Relaxed structures: WMoRu3Ir3

In WMoRu3Ir3, every Ir atom was replaced by Rh or Ag. Each began in the structure of WMoRu3Ir3, and the atoms and the lattice relaxed within its symmetry.

WMoRu3Ir3 (Amm2), relaxed in PBEsol (our DFT code):
{"group": "Amm2", "cell": {"a": 4.346, "b": 5.456, "c": 9.454}, "sites": [["Ir", "2b", 0.5, 0, 0.8348], ["Ir", "4d", 0, 0.25, 0.9175], ["Mo", "2b", 0.5, 0, 0.331], ["Ru", "2a", 0, 0, 0.167], ["Ru", "4e", 0.5, 0.2482, 0.0832], ["W", "2a", 0, 0, 0.6658]]}

WMoRu3Ir3 (Amm2), relaxed in LDA (VASP):
{"group": "Amm2", "cell": {"a": 4.332, "b": 5.438, "c": 9.423}, "sites": [["Ir", "2b", 0.5, 0, 0.8348], ["Ir", "4d", 0, 0.2498, 0.4176], ["Mo", "2b", 0.5, 0, 0.3307], ["Ru", "2a", 0, 0, 0.1669], ["Ru", "4e", 0.5, 0.248, 0.0833], ["W", "2a", 0, 0, 0.6657]]}

WMoRu3Ir3 (Amm2), relaxed in TM (VASP):
{"group": "Amm2", "cell": {"a": 4.363, "b": 5.471, "c": 9.482}, "sites": [["Ir", "2b", 0.5, 0, 0.835], ["Ir", "4d", 0, 0.2496, 0.9173], ["Mo", "2b", 0.5, 0, 0.3314], ["Ru", "2a", 0, 0, 0.167], ["Ru", "4e", 0.5, 0.2483, 0.0829], ["W", "2a", 0, 0, 0.6661]]}

WMoRu3Ir3 (Amm2), relaxed in r2SCAN+SOC (our DFT code):
{"group": "Amm2", "cell": {"a": 4.362, "b": 5.48, "c": 9.494}, "sites": [["Ir", "2b", 0.5, 0, 0.8348], ["Ir", "4d", 0, 0.25, 0.9174], ["Mo", "2b", 0.5, 0, 0.3307], ["Ru", "2a", 0, 0, 0.1672], ["Ru", "4e", 0.5, 0.2486, 0.0832], ["W", "2a", 0, 0, 0.6659]]}

WMoRu3Ir3 (Amm2), relaxed in HSE06 (our DFT code):
{"group": "Amm2", "cell": {"a": 4.336, "b": 5.449, "c": 9.447}, "sites": [["Ir", "2b", 0.5, 0, 0.8348], ["Ir", "4d", 0, 0.2496, 0.4174], ["Mo", "2b", 0.5, 0, 0.3304], ["Ru", "2a", 0, 0, 0.1676], ["Ru", "4e", 0.5, 0.2486, 0.0833], ["W", "2a", 0, 0, 0.6659]]}

WMoRu3Ir3 (Amm2), relaxed in HISS (our DFT code):
{"group": "Amm2", "cell": {"a": 4.319, "b": 5.429, "c": 9.413}, "sites": [["Ir", "2b", 0.5, 0, 0.8347], ["Ir", "4d", 0, 0.2495, 0.4172], ["Mo", "2b", 0.5, 0, 0.3306], ["Ru", "2a", 0, 0, 0.168], ["Ru", "4e", 0.5, 0.2488, 0.0832], ["W", "2a", 0, 0, 0.6658]]}

WMoRu3Rh3 (Amm2), relaxed in PBEsol (our DFT code):
{"group": "Amm2", "cell": {"a": 4.322, "b": 5.427, "c": 9.413}, "sites": [["Mo", "2b", 0.5, 0, 0.331], ["Rh", "2b", 0.5, 0, 0.8356], ["Rh", "4d", 0, 0.2499, 0.9169], ["Ru", "2a", 0, 0, 0.1672], ["Ru", "4e", 0.5, 0.2496, 0.0826], ["W", "2a", 0, 0, 0.6671]]}

WMoRu3Rh3 (Amm2), relaxed in r2SCAN+SOC (our DFT code):
{"group": "Amm2", "cell": {"a": 4.339, "b": 5.454, "c": 9.459}, "sites": [["Mo", "2b", 0.5, 0, 0.3306], ["Rh", "2b", 0.5, 0, 0.8355], ["Rh", "4d", 0, 0.25, 0.4168], ["Ru", "2a", 0, 0, 0.1676], ["Ru", "4e", 0.5, 0.25, 0.0828], ["W", "2a", 0, 0, 0.6672]]}

WMoRu3Rh3 (Amm2), relaxed in HSE06 (our DFT code):
{"group": "Amm2", "cell": {"a": 4.314, "b": 5.42, "c": 9.403}, "sites": [["Mo", "2b", 0.5, 0, 0.3292], ["Rh", "2b", 0.5, 0, 0.8358], ["Rh", "4d", 0, 0.25, 0.4169], ["Ru", "2a", 0, 0, 0.1685], ["Ru", "4e", 0.5, 0.2497, 0.0826], ["W", "2a", 0, 0, 0.6675]]}

WMoRu3Rh3 (Amm2), relaxed in HISS (our DFT code):
{"group": "Amm2", "cell": {"a": 4.3, "b": 5.396, "c": 9.372}, "sites": [["Mo", "2b", 0.5, 0, 0.3296], ["Rh", "2b", 0.5, 0, 0.8354], ["Rh", "4d", 0, 0.2498, 0.4169], ["Ru", "2a", 0, 0, 0.169], ["Ru", "4e", 0.5, 0.2499, 0.0824], ["W", "2a", 0, 0, 0.6675]]}

WMoRu3Ag3 (Amm2), relaxed in PBEsol (our DFT code):
{"group": "Amm2", "cell": {"a": 4.447, "b": 5.545, "c": 9.73}, "sites": [["Ag", "2b", 0.5, 0, 0.8402], ["Ag", "4d", 0, 0.2488, 0.4178], ["Mo", "2b", 0.5, 0, 0.3059], ["Ru", "2a", 0, 0, 0.1693], ["Ru", "4e", 0.5, 0.2465, 0.5935], ["W", "2a", 0, 0, 0.662]]}

WMoRu3Ag3 (Amm2), relaxed in LDA (VASP):
{"group": "Amm2", "cell": {"a": 4.424, "b": 5.513, "c": 9.63}, "sites": [["Ag", "2b", 0.5, 0, 0.8397], ["Ag", "4d", 0, 0.2497, 0.4175], ["Mo", "2b", 0.5, 0, 0.3089], ["Ru", "2a", 0, 0, 0.1691], ["Ru", "4e", 0.5, 0.2473, 0.5927], ["W", "2a", 0, 0, 0.6619]]}

WMoRu3Ag3 (Amm2), relaxed in TM (VASP):
{"group": "Amm2", "cell": {"a": 4.47, "b": 5.568, "c": 9.733}, "sites": [["Ag", "2b", 0.5, 0, 0.8399], ["Ag", "4d", 0, 0.2499, 0.4175], ["Mo", "2b", 0.5, 0, 0.3092], ["Ru", "2a", 0, 0, 0.1693], ["Ru", "4e", 0.5, 0.247, 0.5926], ["W", "2a", 0, 0, 0.6615]]}

WMoRu3Ag3 (Amm2), relaxed in r2SCAN+SOC (our DFT code):
{"group": "Amm2", "cell": {"a": 4.468, "b": 5.583, "c": 9.879}, "sites": [["Ag", "2b", 0.5, 0, 0.844], ["Ag", "4d", 0, 0.2475, 0.418], ["Mo", "2b", 0.5, 0, 0.2981], ["Ru", "2a", 0, 0, 0.1691], ["Ru", "4e", 0.5, 0.2432, 0.5954], ["W", "2a", 0, 0, 0.662]]}

WMoRu3Ag3 (Amm2), relaxed in HSE06 (our DFT code):
{"group": "Amm2", "cell": {"a": 4.451, "b": 5.571, "c": 9.957}, "sites": [["Ag", "2b", 0.5, 0, 0.8473], ["Ag", "4d", 0, 0.2451, 0.4184], ["Mo", "2b", 0.5, 0, 0.2892], ["Ru", "2a", 0, 0, 0.1692], ["Ru", "4e", 0.5, 0.241, 0.5978], ["W", "2a", 0, 0, 0.6618]]}

WMoRu3Ag3 (Amm2), relaxed in HISS (our DFT code):
{"group": "Amm2", "cell": {"a": 4.45, "b": 5.555, "c": 9.961}, "sites": [["Ag", "2b", 0.5, 0, 0.8495], ["Ag", "4d", 0, 0.2445, 0.4185], ["Mo", "2b", 0.5, 0, 0.2853], ["Ru", "2a", 0, 0, 0.1691], ["Ru", "4e", 0.5, 0.2396, 0.5989], ["W", "2a", 0, 0, 0.6615]]}

WMoRu3Ag3 (Amm2), held on the lattice of WMoRu3Ir3, relaxed in r2SCAN (our DFT code):
{"group": "Amm2", "cell": {"a": 4.361, "b": 5.48, "c": 9.495}, "sites": [["Ag", "2b", 0.5, 0, 0.8391], ["Ag", "4d", 0, 0.2487, 0.9169], ["Mo", "2b", 0.5, 0, 0.3142], ["Ru", "2a", 0, 0, 0.1697], ["Ru", "4e", 0.5, 0.2479, 0.5911], ["W", "2a", 0, 0, 0.6608]]}

WMoRu3Ag3 (Amm2), held on the lattice of WMoRu3Ir3, relaxed in PBEsol (our DFT code):
{"group": "Amm2", "cell": {"a": 4.346, "b": 5.456, "c": 9.454}, "sites": [["Ag", "2b", 0.5, 0, 0.8375], ["Ag", "4d", 0, 0.2487, 0.917], ["Mo", "2b", 0.5, 0, 0.3176], ["Ru", "2a", 0, 0, 0.1695], ["Ru", "4e", 0.5, 0.2494, 0.5901], ["W", "2a", 0, 0, 0.6611]]}

WMoRu3Ag3 (Amm2), held on the lattice of WMoRu3Ir3, relaxed in r2SCAN+SOC (our DFT code):
{"group": "Amm2", "cell": {"a": 4.362, "b": 5.48, "c": 9.494}, "sites": [["Ag", "2b", 0.5, 0, 0.839], ["Ag", "4d", 0, 0.2487, 0.9169], ["Mo", "2b", 0.5, 0, 0.3145], ["Ru", "2a", 0, 0, 0.1697], ["Ru", "4e", 0.5, 0.2479, 0.5911], ["W", "2a", 0, 0, 0.6608]]}

WMoRu3Ag3 (Amm2), held on the lattice of WMoRu3Ir3, relaxed in HSE06 (our DFT code):
{"group": "Amm2", "cell": {"a": 4.336, "b": 5.449, "c": 9.447}, "sites": [["Ag", "2b", 0.5, 0, 0.8407], ["Ag", "4d", 0, 0.2499, 0.9171], ["Mo", "2b", 0.5, 0, 0.3088], ["Ru", "2a", 0, 0, 0.1696], ["Ru", "4e", 0.5, 0.247, 0.5929], ["W", "2a", 0, 0, 0.661]]}

WMoRu3Ag3 (Amm2), held on the lattice of WMoRu3Ir3, relaxed in HISS (our DFT code):
{"group": "Amm2", "cell": {"a": 4.319, "b": 5.429, "c": 9.413}, "sites": [["Ag", "2b", 0.5, 0, 0.8415], ["Ag", "4d", 0, 0.25, 0.4171], ["Mo", "2b", 0.5, 0, 0.307], ["Ru", "2a", 0, 0, 0.1697], ["Ru", "4e", 0.5, 0.2467, 0.5934], ["W", "2a", 0, 0, 0.6607]]}
